Relaxed structures: MoSeTe

In a sheet of MoSeTe, every Mo atom was replaced by Zr, Sn or W. Each began in the structure of MoSeTe, and the atoms and the in-plane lattice relaxed within its symmetry.

A sheet of MoSeTe, relaxed in PBE (Quantum ESPRESSO):
6
Lattice="6.0671 0 0 0 3.3758 0 0 0 17.1384" pbc="T T F"
Te 5.389 0 6.455
Se 2.355 1.688 7.209
Mo 4.679 1.688 8.476
Mo 0.971 0 8.632
Se 3.295 0 9.899
Te 0.261 1.688 10.653

A sheet of ZrSeTe, relaxed in PBE (Quantum ESPRESSO):
6
Lattice="6.7412 0 0 0 3.8892 0 0 0 17.3052" pbc="T T F"
Te 5.966 0 6.822
Se 2.554 1.945 7.111
Zr 1.513 0 8.638
Zr 4.764 1.945 8.667
Se 3.724 0 10.194
Te 0.312 1.945 10.483

A sheet of SnSeTe, relaxed in PBE (Quantum ESPRESSO):
6
Lattice="6.954 0 0 0 3.9728 0 0 0 17.2519" pbc="T T F"
Te 6.123 0 6.825
Se 2.709 1.986 7.043
Sn 1.551 0 8.579
Sn 4.925 1.986 8.673
Se 3.767 0 10.209
Te 0.352 1.986 10.427

A sheet of WSeTe, relaxed in PBE (Quantum ESPRESSO):
6
Lattice="6.0266 0 0 0 3.4071 0 0 0 17.1986" pbc="T T F"
Te 5.33 0 6.479
Se 2.332 1.704 7.252
W 4.667 1.704 8.518
W 0.945 0 8.68
Se 3.28 0 9.947
Te 0.282 1.704 10.72

A sheet of ZrSeTe, held on the lattice of MoSeTe, relaxed in PBE (Quantum ESPRESSO):
6
Lattice="6.0675 0 0 0 3.376 0 0 0 17.1384" pbc="T T F"
Te 5.383 0 6.45
Se 2.326 1.688 6.8
Zr 1.345 0 8.548
Zr 4.305 1.688 8.56
Se 3.324 0 10.308
Te 0.267 1.688 10.658
